Orthorhombic IrCu2Al from first principles

IrCu2Al was derived from NiCu2Al (Cmmm; itself made from Cu by substitution) by replacing Ni by Ir.

GPAW relaxed the cell in PBE, with GPAW's PBE PAW data sets, plane waves to 650 eV, Gaussian smearing of 0.1 eV. A copy was also relaxed with the machine-learned potential SevenNet-l3i5.

Computing times, on virtual CPUs of a shared server
Method | k-points | One run
PBE (GPAW) | 10×10×15 | 1.7 min on 8 CPUs
SevenNet-l3i5 | n/a | under 1 s on 1 CPU
One run is the wall time to compute the 4-atom cell from scratch, at fixed geometry with those k-points, plus any analysis of its bands, orbitals and charges, which differs between methods.

A machine-learned potential finds that this structure, once disturbed, distorts and gains at least 94 meV per atom. The density of states is a broadened average over interpolated bands, and can be 20% or more from the value at the Fermi level itself. The Fermi velocity is from interpolated bands, which at times puts it 10 to 20% too low.

The crystal is orthorhombic, Cmmm (No. 65), with a = 5.110 Å, b = 7.354 Å, c = 2.843 Å. Its sites are Al 2d (0, 0, 1/2); Ir 2c (0, 1/2, 1/2); Cu 4e (1/4, 1/4, 0).

Property | PBE | SevenNet-l3i5
Formation energy (eV/atom) | −0.149 | −0.179
Volume per atom (Å³) | 13.36 | 13.40
Bulk modulus (GPa) | n/a | 185
Density of states at E_F (states/eV per atom) | 0.57 | n/a
Mean Fermi velocity (10⁵ m/s) | 4.2 | n/a

It has no band gap in PBE, and the states at the Fermi level are mainly Ir d and Cu d.

At 0 K, SevenNet-l3i5 finds no imaginary vibration in a supercell of 64 atoms.